Relaxed structures: BaLaPd2Ga2

Films of BaLaPd2Ga2 with (11-20) faces were cut to different thicknesses. Each has the bulk's composition, and bare surfaces. The in-plane lattice was held at the bulk's, and all atoms relaxed.

BaLaPd2Ga2 (P-3m1), relaxed in PBEsol:
{"group": "P-3m1", "cell": {"a": 4.498, "c": 8.167}, "sites": [["Ba", "1a", 0, 0, 0], ["Ga", "2d", "1/3", "2/3", 0.7208], ["La", "1b", 0, 0, 0.5], ["Pd", "2d", "1/3", "2/3", 0.2903]]}

The (11-20) surface of BaLaPd2Ga2 (P-3m1), 4.5 Å film, relaxed in PBEsol:
12
Lattice="8.1594 0 0 0 7.7924 0 0 0 15.2517" pbc="T T F"
La 4.08 3.896 6.054
Ga 3.016 0.807 6.165
Ga 5.143 6.985 6.165
Pd 5.458 1.568 7.068
Pd 2.701 6.224 7.068
Ba 0 3.896 7.353
Ba 0 0 7.899
Pd 2.701 2.328 8.184
Pd 5.458 5.464 8.184
Ga 5.143 3.089 9.087
Ga 3.016 4.703 9.087
La 4.08 0 9.198

The (11-20) surface of BaLaPd2Ga2 (P-3m1), 6.8 Å film, relaxed in PBEsol:
18
Lattice="8.1594 0 0 0 7.7924 0 0 0 17.5034" pbc="T T F"
Ga 2.959 0.948 6.135
Ga 5.2 6.845 6.135
Ba 0 3.896 6.231
Pd 5.628 1.49 6.743
Pd 2.531 6.302 6.743
La 4.08 3.896 6.793
Ba 0 0 8.752
La 4.08 0 8.752
Pd 2.304 2.423 8.752
Ga 6.386 2.848 8.752
Ga 1.774 4.944 8.752
Pd 5.855 5.369 8.752
La 4.08 3.896 10.71
Pd 5.628 1.49 10.76
Pd 2.531 6.302 10.76
Ba 0 3.896 11.272
Ga 2.959 0.948 11.369
Ga 5.2 6.845 11.369

The (11-20) surface of BaLaPd2Ga2 (P-3m1), 9.0 Å film, relaxed in PBEsol:
24
Lattice="8.1594 0 0 0 7.7924 0 0 0 19.755" pbc="T T F"
Ba 0 3.896 6.401
Ga 2.493 1.239 6.601
La 4.08 3.896 6.639
Ga 5.666 6.554 6.601
Pd 5.078 1.175 6.762
Pd 3.081 6.617 6.762
Ba 0 0 8.707
Ga 6.103 2.514 8.665
Pd 2.14 2.67 8.702
Pd 6.019 5.122 8.702
Ga 2.057 5.279 8.665
La 4.08 0 9.172
La 4.08 3.896 10.583
Ba 0 3.896 11.048
Pd 6.019 1.226 11.053
Ga 2.057 1.383 11.09
Ga 6.103 6.41 11.09
Pd 2.14 6.566 11.053
Pd 3.081 2.721 12.993
Pd 5.078 5.071 12.993
La 4.08 0 13.117
Ga 5.666 2.657 13.154
Ga 2.493 5.135 13.154
Ba 0 0 13.354
